Relaxed structures: InSe

In InSe, one Se atom in 16 (site 1 of 2) was replaced by Ag, Pt or Pb. All runs used one cell of 32 atoms, in which the atoms and the lattice relaxed.

Ag substituting for Se (site 1 of 2) in InSe (P-6m2), 1 in 16, spin-polarized, relaxed in r2SCAN+rVV10:
{"group": "P3m1", "cell": {"a": 8.029, "c": 16.483}, "sites": [["Ag", "1a", 0, 0, 0.2993], ["In", "1a", 0, 0, 0.0801], ["In", "1a", 0, 0, 0.9125], ["In", "1c", "2/3", "1/3", 0.415], ["In", "1c", "2/3", "1/3", 0.583], ["In", "3d", 0.1534, 0.3068, 0.409], ["In", "3d", 0.1643, 0.3286, 0.5793], ["In", "3d", 0.5005, 0.0011, 0.0924], ["In", "3d", 0.5012, 0.0025, 0.9228], ["Se", "1a", 0, 0, 0.6611], ["Se", "1b", "1/3", "2/3", 0.1669], ["Se", "1b", "1/3", "2/3", 0.8479], ["Se", "3d", 0.0013, 0.5006, 0.3403], ["Se", "3d", 0.0033, 0.5017, 0.657], ["Se", "3d", 0.321, 0.1605, 0.1679], ["Se", "3d", 0.3392, 0.1696, 0.8427]]}

Ag substituting for Se (site 1 of 2) in InSe (P-6m2), 1 in 16, spin-polarized, relaxed in rVV10:
{"group": "P3m1", "cell": {"a": 8.234, "c": 16.493}, "sites": [["Ag", "1a", 0, 0, 0.2998], ["In", "1a", 0, 0, 0.079], ["In", "1a", 0, 0, 0.9085], ["In", "1c", "2/3", "1/3", 0.4142], ["In", "1c", "2/3", "1/3", 0.5853], ["In", "3d", 0.1559, 0.3118, 0.4093], ["In", "3d", 0.1645, 0.3289, 0.5828], ["In", "3d", 0.5002, 0.0004, 0.0931], ["In", "3d", 0.5011, 0.0023, 0.9201], ["Se", "1a", 0, 0, 0.665], ["Se", "1b", "1/3", "2/3", 0.1688], ["Se", "1b", "1/3", "2/3", 0.8444], ["Se", "3d", 0.0006, 0.5003, 0.3381], ["Se", "3d", 0.003, 0.5015, 0.6607], ["Se", "3d", 0.3199, 0.1599, 0.1686], ["Se", "3d", 0.3396, 0.1698, 0.8389]]}

Pt substituting for Se (site 1 of 2) in InSe (P-6m2), 1 in 16, relaxed in r2SCAN+rVV10:
{"group": "P3m1", "cell": {"a": 8.029, "c": 16.247}, "sites": [["In", "1a", 0, 0, 0.0812], ["In", "1a", 0, 0, 0.9114], ["In", "1c", "2/3", "1/3", 0.4138], ["In", "1c", "2/3", "1/3", 0.5829], ["In", "3d", 0.149, 0.298, 0.4029], ["In", "3d", 0.1617, 0.3234, 0.5753], ["In", "3d", 0.5018, 0.0035, 0.0975], ["In", "3d", 0.5023, 0.0045, 0.925], ["Pt", "1a", 0, 0, 0.302], ["Se", "1a", 0, 0, 0.6619], ["Se", "1b", "1/3", "2/3", 0.1702], ["Se", "1b", "1/3", "2/3", 0.8506], ["Se", "3d", 0.0076, 0.5038, 0.6538], ["Se", "3d", 0.3154, 0.1577, 0.1733], ["Se", "3d", 0.3408, 0.1704, 0.8422], ["Se", "3d", 0.5, 0.0001, 0.3386]]}

Pt substituting for Se (site 1 of 2) in InSe (P-6m2), 1 in 16, relaxed in rVV10:
{"group": "P3m1", "cell": {"a": 8.222, "c": 16.275}, "sites": [["In", "1a", 0, 0, 0.0795], ["In", "1a", 0, 0, 0.907], ["In", "1c", "2/3", "1/3", 0.4143], ["In", "1c", "2/3", "1/3", 0.5862], ["In", "3d", 0.1502, 0.3003, 0.4033], ["In", "3d", 0.1622, 0.3245, 0.5785], ["In", "3d", 0.5018, 0.0036, 0.0975], ["In", "3d", 0.5021, 0.0041, 0.9219], ["Pt", "1a", 0, 0, 0.3025], ["Se", "1a", 0, 0, 0.6655], ["Se", "1b", "1/3", "2/3", 0.1714], ["Se", "1b", "1/3", "2/3", 0.8464], ["Se", "3d", 0.0074, 0.5037, 0.6581], ["Se", "3d", 0.3139, 0.1569, 0.1741], ["Se", "3d", 0.3412, 0.1706, 0.8379], ["Se", "3d", 0.5003, 0.0006, 0.3379]]}

Pb substituting for Se (site 1 of 2) in InSe (P-6m2), 1 in 16, relaxed in r2SCAN+rVV10:
{"group": "P3m1", "cell": {"a": 8.004, "c": 17.221}, "sites": [["In", "1a", 0, 0, 0.0755], ["In", "1a", 0, 0, 0.9142], ["In", "1c", "2/3", "1/3", 0.4228], ["In", "1c", "2/3", "1/3", 0.5854], ["In", "3d", 0.0019, 0.5009, 0.9153], ["In", "3d", 0.0038, 0.5019, 0.0772], ["In", "3d", 0.1575, 0.3149, 0.4261], ["In", "3d", 0.1679, 0.3357, 0.5882], ["Pb", "1a", 0, 0, 0.3036], ["Se", "1a", 0, 0, 0.6618], ["Se", "1b", "1/3", "2/3", 0.1544], ["Se", "1b", "1/3", "2/3", 0.8402], ["Se", "3d", 0.0041, 0.502, 0.3515], ["Se", "3d", 0.3339, 0.167, 0.1511], ["Se", "3d", 0.3344, 0.1672, 0.8418], ["Se", "3d", 0.5017, 0.0033, 0.6626]]}

Pb substituting for Se (site 1 of 2) in InSe (P-6m2), 1 in 16, relaxed in rVV10:
{"group": "P3m1", "cell": {"a": 8.209, "c": 17.086}, "sites": [["In", "1a", 0, 0, 0.0745], ["In", "1a", 0, 0, 0.9092], ["In", "1c", "2/3", "1/3", 0.4206], ["In", "1c", "2/3", "1/3", 0.5876], ["In", "3d", 0.0025, 0.5012, 0.9133], ["In", "3d", 0.005, 0.5025, 0.0795], ["In", "3d", 0.1569, 0.3137, 0.4246], ["In", "3d", 0.1679, 0.3358, 0.5912], ["Pb", "1a", 0, 0, 0.2983], ["Se", "1a", 0, 0, 0.6662], ["Se", "1b", "1/3", "2/3", 0.159], ["Se", "1b", "1/3", "2/3", 0.8362], ["Se", "3d", 0.0044, 0.5022, 0.3489], ["Se", "3d", 0.3326, 0.1663, 0.1539], ["Se", "3d", 0.3364, 0.1682, 0.8379], ["Se", "3d", 0.5019, 0.0038, 0.6668]]}
